Tetragonal Mo2NbIr from first principles

Mo2NbIr was built from Ta2NbIr (P42/mmc) by replacing Ta by Mo.

Structure relaxed by r2SCAN in our DFT code. Also run on that structure: the hybrid HSE06 (our DFT code). Relaxed separately: PBEsol (our DFT code) and the machine-learned potential SevenNet-l3i5.

Computing times, on virtual CPUs of a shared AMD EPYC server
Method | k-points | One run
r2SCAN (our DFT code) | 8×8×8 | 52 s on 1 CPU
PBEsol (our DFT code) | 8×8×8 | 44 s on 1 CPU
MS-PBEl (VASP) | 8×8×8 | not given
r2SCAN+SOC (our DFT code) | 8×8×8 | 63 s on 2 CPUs
HSE06 (our DFT code) | 7×7×7 | 30 s on 8 CPUs
SevenNet-l3i5 | n/a | under 1 s on 1 CPU
One run is the wall time to compute the 8-atom cell from scratch, at fixed geometry with those k-points, plus any analysis of its bands, orbitals and charges, which differs between methods.

HSE06 tends to make a metal's bands too wide and its moments too large, so a GGA is often nearer to measurement. The density of states is a broadened average over interpolated bands, and can be 20% or more from the value at the Fermi level itself.

Property | r2SCAN | HSE06 | PBEsol | SevenNet-l3i5
Formation energy (eV/atom) | −0.213 | n/a | −0.199 | −0.322
Volume per atom (Å³) | 15.86 | n/a | 15.57 | 16.19
Bulk modulus (GPa) | n/a | n/a | 281 | 264
Density of states at E_F (states/eV per atom) | 1.15 | 0.93 | 1.19 | n/a
Shear modulus (GPa) | n/a | n/a | 115 | 78
Debye temperature from elasticity (K) | n/a | n/a | 402 | 334
Highest phonon at Γ (cm⁻¹) | n/a | n/a | 339 | 297

It has no band gap in r2SCAN, and the states at the Fermi level are mainly Mo d and Ir d. It has none in HSE06 either.

At 0 K, PBEsol finds an imaginary vibration in a supercell of 64 atoms, which may only come from too few k-points, though PBEsol in the program Quantum ESPRESSO finds no imaginary vibration at the zone centre.

The crystal is tetragonal (P42/mmc). Its primitive cell in POSCAR format:
Mo2NbIr
1.0
5.0201 0 0
0 5.0201 0
0 0 5.0355
Nb Mo Ir
2 4 2
Direct
0.5 0.5 0.25
0.5 0.5 0.75
0.2494 0 0
0.7506 0 0
0 0.2494 0.5
0 0.7506 0.5
0 0.5 0
0.5 0 0.5